Relaxed structures: Sn2PtS4Se2

In Sn2PtS4Se2, every Sn atom was replaced by Ti, Ge or Hf. Each began in the structure of Sn2PtS4Se2, and the atoms and the lattice relaxed within its symmetry.

Sn2PtS4Se2 (P-3m1), relaxed in LDA (GPAW):
{"group": "P-3m1", "cell": {"a": 3.657, "c": 16.051}, "sites": [["Pt", "1a", 0, 0, 0], ["S", "2d", "1/3", "2/3", 0.0703], ["S", "2d", "1/3", "2/3", 0.7824], ["Se", "2d", "1/3", "2/3", 0.4096], ["Sn", "2c", 0, 0, 0.3089]]}

Ti2PtS4Se2 (P-3m1), relaxed in LDA (GPAW):
{"group": "P-3m1", "cell": {"a": 3.441, "c": 16.03}, "sites": [["Pt", "1a", 0, 0, 0], ["S", "2d", "1/3", "2/3", 0.0781], ["S", "2d", "1/3", "2/3", 0.7653], ["Se", "2d", "1/3", "2/3", 0.4163], ["Ti", "2c", 0, 0, 0.3181]]}

Ge2PtS4Se2 (P-3m1), relaxed in LDA (GPAW):
{"group": "P-3m1", "cell": {"a": 3.519, "c": 15.776}, "sites": [["Ge", "2c", 0, 0, 0.3117], ["Pt", "1a", 0, 0, 0], ["S", "2d", "1/3", "2/3", 0.0765], ["S", "2d", "1/3", "2/3", 0.7746], ["Se", "2d", "1/3", "2/3", 0.4065]]}

Hf2PtS4Se2 (P-3m1), relaxed in rev-vdW-DF2 (VASP):
{"group": "P-3m1", "cell": {"a": 3.634, "c": 17.104}, "sites": [["Hf", "2c", 0, 0, 0.316], ["Pt", "1a", 0, 0, 0], ["S", "2d", "1/3", "2/3", 0.0699], ["S", "2d", "1/3", "2/3", 0.7671], ["Se", "2d", "1/3", "2/3", 0.4123]]}

Hf2PtS4Se2 (P-3m1), relaxed in LDA (GPAW):
{"group": "P-3m1", "cell": {"a": 3.578, "c": 16.523}, "sites": [["Hf", "2c", 0, 0, 0.3156], ["Pt", "1a", 0, 0, 0], ["S", "2d", "1/3", "2/3", 0.0709], ["S", "2d", "1/3", "2/3", 0.7702], ["Se", "2d", "1/3", "2/3", 0.4143]]}

Ge2PtS4Se2 (P-3m1), held on the lattice of Sn2PtS4Se2, relaxed in rev-vdW-DF2 (VASP):
{"group": "P-3m1", "cell": {"a": 3.705, "c": 16.855}, "sites": [["Ge", "2c", 0, 0, 0.3058], ["Pt", "1a", 0, 0, 0], ["S", "2d", "1/3", "2/3", 0.0691], ["S", "2d", "1/3", "2/3", 0.775], ["Se", "2d", "1/3", "2/3", 0.3944]]}

Ge2PtS4Se2 (P-3m1), held on the lattice of Sn2PtS4Se2, relaxed in LDA (GPAW):
{"group": "P-3m1", "cell": {"a": 3.657, "c": 16.046}, "sites": [["Ge", "2c", 0, 0, 0.2926], ["Pt", "1a", 0, 0, 0], ["S", "2d", "1/3", "2/3", 0.0708], ["S", "2d", "1/3", "2/3", 0.7907], ["Se", "2d", "1/3", "2/3", 0.3832]]}
